Sr2TiReO6 (Fm-3m)

The starting structure is that of Sr2CrReO6 (Fm-3m), with Cr replaced by Ti.

Method
PBEsol: plane-wave DFT (Quantum ESPRESSO), gave the structure
MACE-MPA-0: machine-learned potential, relaxed for itself
r2SCAN: meta-GGA DFT (VASP), at the PBEsol geometry

Computing times, on virtual CPUs of a shared server
Method | k-points | One run
PBEsol (Quantum ESPRESSO) | 7×7×7 | 2.2 min on 8 CPUs
r2SCAN (VASP) | 7×7×7 | not given
MACE-MPA-0 | n/a | under 1 s on 1 CPU
One run is the wall time to compute the 10-atom cell from scratch, at fixed geometry with those k-points, plus any analysis of its bands, orbitals and charges, which differs between methods.

The density of states is a broadened average over interpolated bands, and can be 20% or more from the value at the Fermi level itself. PBEsol often misses the gap of magnetic compounds like this one. The spins were started parallel, and another order may lie lower.

Structure
The crystal is cubic (Fm-3m). Its primitive cell in extended XYZ format, in Å:
10
Lattice="0 3.9074 3.9074 3.9074 0 3.9074 3.9074 3.9074 0" pbc="T T T"
O 1.952 3.907 3.907
O 5.863 3.907 3.907
O 3.907 1.952 3.907
O 3.907 5.863 3.907
O 3.907 3.907 1.952
O 3.907 3.907 5.863
Ti 3.907 3.907 3.907
Sr 1.954 1.954 1.954
Sr 5.861 5.861 5.861
Re 0 0 0

Stability
At 0 K, MACE-MPA-0 finds it unstable, with imaginary vibration at the zone centre (down to 74i cm⁻¹).

Properties
Property | PBEsol | MACE-MPA-0 | r2SCAN
Formation energy (eV/atom) | −2.727 | −2.738 | n/a
Spin moment per atom (μB) | 0.02 | n/a | 0.21
Volume per atom (Å³) | 11.93 | 12.61 | n/a
Bulk modulus (GPa) | n/a | 170 | n/a
Density of states at E_F (states/eV per atom) | 0.41 | n/a | 0.27

It has no band gap in PBEsol, and the states at the Fermi level are mainly Re d and O p.